Relaxed structures: SrPdZnGa

One point defect at a time was put into SrPdZnGa: Pd-on-Ga antisite; Sr vacancy; Pd vacancy. The perfect cell has 32 atoms. Its lattice was held, and the atoms relaxed.

SrPdZnGa (R3m), relaxed in PBEsol:
{"group": "R3m", "cell": {"a": 4.362, "c": 16.195}, "sites": [["Ga", "3a", 0, 0, 0.1957], ["Pd", "3a", 0, 0, 0.809], ["Sr", "3a", 0, 0, 0.9997], ["Zn", "3a", 0, 0, 0.4766]]}

A neutral Pd-on-Ga antisite in SrPdZnGa (R3m), 32-atom cell, relaxed in r2SCAN:
{"group": "R3m", "cell": {"a": 8.772, "c": 32.825}, "sites": [["Ga", "3a", 0, 0, 0.404], ["Ga", "9b", 0.0016, 0.5008, 0.9034], ["Ga", "9b", 0.168, 0.336, 0.7363], ["Pd", "3a", 0, 0, 0.0949], ["Pd", "3a", 0, 0, 0.5967], ["Pd", "3a", 0, 0, 0.902], ["Pd", "9b", 0.1667, 0.3334, 0.4298], ["Pd", "9b", 0.1713, 0.3426, 0.9299], ["Sr", "3a", 0, 0, 0.5012], ["Sr", "3a", 0, 0, 0.9964], ["Sr", "9b", 0.0074, 0.5037, 0.5018], ["Sr", "9b", 0.1685, 0.337, 0.3343], ["Zn", "3a", 0, 0, 0.266], ["Zn", "3a", 0, 0, 0.7584], ["Zn", "9b", 0.0007, 0.5004, 0.7621], ["Zn", "9b", 0.1692, 0.3385, 0.5877]]}

A neutral Pd-on-Ga antisite in SrPdZnGa (R3m), 32-atom cell, relaxed in PBEsol:
{"group": "R3m", "cell": {"a": 8.723, "c": 32.39}, "sites": [["Ga", "3a", 0, 0, 0.5964], ["Ga", "9b", 0.003, 0.5015, 0.5972], ["Ga", "9b", 0.1683, 0.3365, 0.4304], ["Pd", "3a", 0, 0, 0.0983], ["Pd", "3a", 0, 0, 0.4038], ["Pd", "3a", 0, 0, 0.9055], ["Pd", "9b", 0.0087, 0.5044, 0.4032], ["Pd", "9b", 0.1667, 0.3334, 0.2371], ["Sr", "3a", 0, 0, 0.0038], ["Sr", "3a", 0, 0, 0.499], ["Sr", "9b", 0.005, 0.5025, 0.9993], ["Sr", "9b", 0.1713, 0.3427, 0.8317], ["Zn", "3a", 0, 0, 0.2419], ["Zn", "3a", 0, 0, 0.7322], ["Zn", "9b", 0.0052, 0.5026, 0.7455], ["Zn", "9b", 0.1671, 0.3341, 0.5699]]}

A neutral Sr vacancy in SrPdZnGa (R3m), 32-atom cell, relaxed in r2SCAN:
{"group": "R3m", "cell": {"a": 8.772, "c": 32.825}, "sites": [["Ga", "3a", 0, 0, 0.4007], ["Ga", "3a", 0, 0, 0.9332], ["Ga", "9b", 0.1672, 0.3344, 0.2344], ["Ga", "9b", 0.1681, 0.3362, 0.7367], ["Pd", "3a", 0, 0, 0.0938], ["Pd", "3a", 0, 0, 0.5964], ["Pd", "9b", 0.1669, 0.3337, 0.4277], ["Pd", "9b", 0.1677, 0.3355, 0.9271], ["Sr", "3a", 0, 0, 0.4994], ["Sr", "9b", 0.0017, 0.5008, 0.9989], ["Sr", "9b", 0.1695, 0.339, 0.8338], ["Zn", "3a", 0, 0, 0.259], ["Zn", "3a", 0, 0, 0.7627], ["Zn", "9b", 0.0015, 0.5007, 0.2578], ["Zn", "9b", 0.1668, 0.3337, 0.0939]]}

A neutral Sr vacancy in SrPdZnGa (R3m), 32-atom cell, relaxed in PBEsol (doubtful: a reported test of magnetic order or of stability may not show what is said of it):
{"group": "R3m", "cell": {"a": 8.723, "c": 32.39}, "sites": [["Ga", "3a", 0, 0, 0.0651], ["Ga", "3a", 0, 0, 0.5992], ["Ga", "9b", 0.0004, 0.5002, 0.0994], ["Ga", "9b", 0.0046, 0.5023, 0.597], ["Pd", "3a", 0, 0, 0.4039], ["Pd", "3a", 0, 0, 0.9064], ["Pd", "9b", 0.0003, 0.5001, 0.9061], ["Pd", "9b", 0.0023, 0.5011, 0.4059], ["Sr", "3a", 0, 0, 0.5005], ["Sr", "9b", 0.0033, 0.5016, 0.4997], ["Sr", "9b", 0.1676, 0.3353, 0.3349], ["Zn", "3a", 0, 0, 0.239], ["Zn", "3a", 0, 0, 0.7409], ["Zn", "9b", 0.0003, 0.5002, 0.2378], ["Zn", "9b", 0.1673, 0.3345, 0.0755]]}

A neutral Pd vacancy in SrPdZnGa (R3m), 32-atom cell, relaxed in r2SCAN:
{"group": "R3m", "cell": {"a": 8.772, "c": 32.825}, "sites": [["Ga", "3a", 0, 0, 0.4038], ["Ga", "3a", 0, 0, 0.9053], ["Ga", "9b", 0.0002, 0.5001, 0.9023], ["Ga", "9b", 0.0035, 0.5018, 0.4024], ["Pd", "3a", 0, 0, 0.5952], ["Pd", "9b", 0.0027, 0.5013, 0.0969], ["Pd", "9b", 0.1668, 0.3337, 0.9296], ["Sr", "3a", 0, 0, 0.0054], ["Sr", "3a", 0, 0, 0.4995], ["Sr", "9b", 0.0002, 0.5001, 0.0008], ["Sr", "9b", 0.0099, 0.505, 0.5009], ["Zn", "3a", 0, 0, 0.2603], ["Zn", "3a", 0, 0, 0.7551], ["Zn", "9b", 0.0003, 0.5002, 0.2622], ["Zn", "9b", 0.0125, 0.5063, 0.7571]]}

A neutral Pd vacancy in SrPdZnGa (R3m), 32-atom cell, relaxed in PBEsol:
{"group": "R3m", "cell": {"a": 8.723, "c": 32.39}, "sites": [["Ga", "3a", 0, 0, 0.0947], ["Ga", "3a", 0, 0, 0.5964], ["Ga", "9b", 0.0002, 0.5001, 0.0979], ["Ga", "9b", 0.169, 0.3381, 0.9313], ["Pd", "3a", 0, 0, 0.4049], ["Pd", "9b", 0.0003, 0.5001, 0.4039], ["Pd", "9b", 0.1683, 0.3365, 0.2367], ["Sr", "3a", 0, 0, 0.5006], ["Sr", "3a", 0, 0, 0.9948], ["Sr", "9b", 0.1671, 0.3342, 0.3329], ["Sr", "9b", 0.1714, 0.3429, 0.8326], ["Zn", "3a", 0, 0, 0.2433], ["Zn", "3a", 0, 0, 0.7395], ["Zn", "9b", 0.1668, 0.3337, 0.0704], ["Zn", "9b", 0.1739, 0.3478, 0.576]]}
